Relaxed structures: V3Ge

In V3Ge, every V atom was replaced by Nb, Mo or Ta. Each began in the structure of V3Ge, and the atoms and the lattice relaxed within its symmetry.

Ta3Ge (Pm-3n), relaxed in rSCAN (VASP):
{"group": "Pm-3n", "cell": {"a": 5.15}, "sites": [["Ge", "2a", 0, 0, 0], ["Ta", "6c", 0, 0.5, 0.25]]}

Ta3Ge (Pm-3n), held on the lattice of V3Ge, relaxed in r2SCAN (VASP):
{"group": "Pm-3n", "cell": {"a": 4.74}, "sites": [["Ge", "2a", 0, 0, 0], ["Ta", "6c", 0, 0.5, 0.25]]}
